Relaxed structures: YAu2Si2

Shear strain was applied to YAu2Si2 between [110] and [001]. The strain is the decrease of the right angle between them, in hundredths of a radian. Only the atoms relaxed in the strained cells.

YAu2Si2 (I4/mmm), relaxed in LDA (GPAW):
{"group": "I4/mmm", "cell": {"a": 4.198, "c": 10.054}, "sites": [["Au", "4d", 0, 0.5, 0.25], ["Si", "4e", 0, 0, 0.3873], ["Y", "2a", 0, 0, 0]]}

YAu2Si2 (I4/mmm), relaxed in GAM (VASP):
{"group": "I4/mmm", "cell": {"a": 4.146, "c": 10.48}, "sites": [["Au", "4d", 0, 0.5, 0.25], ["Si", "4e", 0, 0, 0.3928], ["Y", "2a", 0, 0, 0]]}

YAu2Si2 (I4/mmm), relaxed in HSE06 (our DFT code):
{"group": "I4/mmm", "cell": {"a": 4.23, "c": 10.232}, "sites": [["Au", "4d", 0, 0.5, 0.25], ["Si", "4e", 0, 0, 0.3885], ["Y", "2a", 0, 0, 0]]}

YAu2Si2 (I4/mmm), +2.25% shear strain between [110] and [001], relaxed in r2SCAN (our DFT code):
{"group": "C2/m", "cell": {"a": 6.003, "b": 6.003, "c": 5.857, "beta": 119.53}, "sites": [["Au", "4h", 0, 0.2483, 0.5], ["Si", "4i", 0.1128, 0.5, 0.2245], ["Y", "2a", 0, 0, 0]]}

YAu2Si2 (I4/mmm), +2.25% shear strain between [110] and [001], relaxed in PBEsol (our DFT code):
{"group": "C2/m", "cell": {"a": 5.954, "b": 5.954, "c": 5.828, "beta": 119.42}, "sites": [["Au", "4h", 0, 0.2487, 0.5], ["Si", "4i", 0.1139, 0.5, 0.2252], ["Y", "2a", 0, 0, 0]]}

YAu2Si2 (I4/mmm), +2.25% shear strain between [110] and [001], relaxed in r2SCAN+SOC (our DFT code):
{"group": "C2/m", "cell": {"a": 6.01, "b": 6.009, "c": 5.828, "beta": 119.74}, "sites": [["Au", "4h", 0, 0.2481, 0.5], ["Si", "4i", 0.1134, 0.5, 0.2263], ["Y", "2a", 0, 0, 0]]}

YAu2Si2 (I4/mmm), +2.25% shear strain between [110] and [001], relaxed in HSE06 (our DFT code):
{"group": "C2/m", "cell": {"a": 5.982, "b": 5.982, "c": 5.868, "beta": 119.35}, "sites": [["Au", "4h", 0, 0.2487, 0.5], ["Si", "4i", 0.1124, 0.5, 0.2229], ["Y", "2a", 0, 0, 0]]}

YAu2Si2 (I4/mmm), +4.5% shear strain between [110] and [001], relaxed in r2SCAN (our DFT code):
{"group": "C2/m", "cell": {"a": 6.004, "b": 6.003, "c": 5.799, "beta": 118.56}, "sites": [["Au", "4h", 0, 0.2467, 0.5], ["Si", "4i", 0.1133, 0.5, 0.2245], ["Y", "2a", 0, 0, 0]]}

YAu2Si2 (I4/mmm), +4.5% shear strain between [110] and [001], relaxed in PBEsol (our DFT code):
{"group": "C2/m", "cell": {"a": 5.955, "b": 5.954, "c": 5.771, "beta": 118.45}, "sites": [["Au", "4h", 0, 0.2475, 0.5], ["Si", "4i", 0.1151, 0.5, 0.2251], ["Y", "2a", 0, 0, 0]]}

YAu2Si2 (I4/mmm), +4.5% shear strain between [110] and [001], relaxed in r2SCAN+SOC (our DFT code):
{"group": "C2/m", "cell": {"a": 6.011, "b": 6.009, "c": 5.77, "beta": 118.77}, "sites": [["Au", "4h", 0, 0.2463, 0.5], ["Si", "4i", 0.1138, 0.5, 0.2262], ["Y", "2a", 0, 0, 0]]}

YAu2Si2 (I4/mmm), +4.5% shear strain between [110] and [001], relaxed in HSE06 (our DFT code):
{"group": "C2/m", "cell": {"a": 5.983, "b": 5.982, "c": 5.81, "beta": 118.38}, "sites": [["Au", "4h", 0, 0.2474, 0.5], ["Si", "4i", 0.1134, 0.5, 0.2229], ["Y", "2a", 0, 0, 0]]}

YAu2Si2 (I4/mmm), +6.75% shear strain between [110] and [001], relaxed in r2SCAN (our DFT code):
{"group": "C2/m", "cell": {"a": 6.006, "b": 6.003, "c": 5.742, "beta": 117.59}, "sites": [["Au", "4h", 0, 0.2451, 0.5], ["Si", "4i", 0.1139, 0.5, 0.2244], ["Y", "2a", 0, 0, 0]]}

YAu2Si2 (I4/mmm), +6.75% shear strain between [110] and [001], relaxed in PBEsol (our DFT code):
{"group": "C2/m", "cell": {"a": 5.957, "b": 5.954, "c": 5.713, "beta": 117.48}, "sites": [["Au", "4h", 0, 0.2463, 0.5], ["Si", "4i", 0.1164, 0.5, 0.2249], ["Y", "2a", 0, 0, 0]]}

YAu2Si2 (I4/mmm), +6.75% shear strain between [110] and [001], relaxed in LDA (GPAW):
{"group": "C2/m", "cell": {"a": 5.94, "b": 5.937, "c": 5.667, "beta": 117.67}, "sites": [["Au", "4h", 0, 0.2463, 0.5], ["Si", "4i", 0.1168, 0.5, 0.2252], ["Y", "2a", 0, 0, 0]]}

YAu2Si2 (I4/mmm), +6.75% shear strain between [110] and [001], relaxed in GAM (VASP):
{"group": "C2/m", "cell": {"a": 5.867, "b": 5.864, "c": 5.833, "beta": 116.25}, "sites": [["Au", "4h", 0, 0.2491, 0.5], ["Si", "4i", 0.1134, 0.5, 0.2139], ["Y", "2a", 0, 0, 0]]}

YAu2Si2 (I4/mmm), +6.75% shear strain between [110] and [001], relaxed in r2SCAN+SOC (our DFT code):
{"group": "C2/m", "cell": {"a": 6.013, "b": 6.009, "c": 5.713, "beta": 117.81}, "sites": [["Au", "4h", 0, 0.2444, 0.5], ["Si", "4i", 0.114, 0.5, 0.2261], ["Y", "2a", 0, 0, 0]]}

YAu2Si2 (I4/mmm), +6.75% shear strain between [110] and [001], relaxed in HSE06 (our DFT code):
{"group": "C2/m", "cell": {"a": 5.985, "b": 5.982, "c": 5.753, "beta": 117.4}, "sites": [["Au", "4h", 0, 0.2462, 0.5], ["Si", "4i", 0.1143, 0.5, 0.2228], ["Y", "2a", 0, 0, 0]]}
